Relaxed structures: TaNb3Co8

The amount of Fe in TaNb3Co8 was varied, by putting it in place of one Co atom (site 1 of 4) in cells of 36 and 12 atoms. In each cell the atoms and the lattice relaxed.

TaNb3Co8 (R3m), relaxed in PBEsol:
{"group": "R3m", "cell": {"a": 4.699, "c": 23.014}, "sites": [["Co", "3a", 0, 0, 0.1876], ["Co", "3a", 0, 0, 0.6875], ["Co", "9b", 0.0018, 0.5009, 0.4379], ["Co", "9b", 0.1672, 0.3345, 0.2704], ["Nb", "3a", 0, 0, 0.0016], ["Nb", "3a", 0, 0, 0.3736], ["Nb", "3a", 0, 0, 0.4985], ["Ta", "3a", 0, 0, 0.8762]]}

Fe substituting for Co (site 1 of 4) in TaNb3Co8 (R3m), 12.5% Fe, spin-polarized, relaxed in PBEsol:
12
Lattice="-2.3544 4.0779 0 2.3544 4.0779 0 -2.3544 -1.3593 -7.6646" pbc="T T T"
Nb 0 2.719 -7.627
Fe -2.354 4.078 -7.187
Nb -2.354 1.359 -6.737
Co -3.529 3.4 -5.269
Co -1.18 3.4 -5.269
Co -2.354 5.434 -5.269
Nb -2.354 1.359 -3.857
Co 0 2.719 -3.351
Ta -2.354 4.078 -2.854
Co -1.178 2.039 -1.438
Co 0 4.078 -1.438
Co -1.177 6.117 -1.438
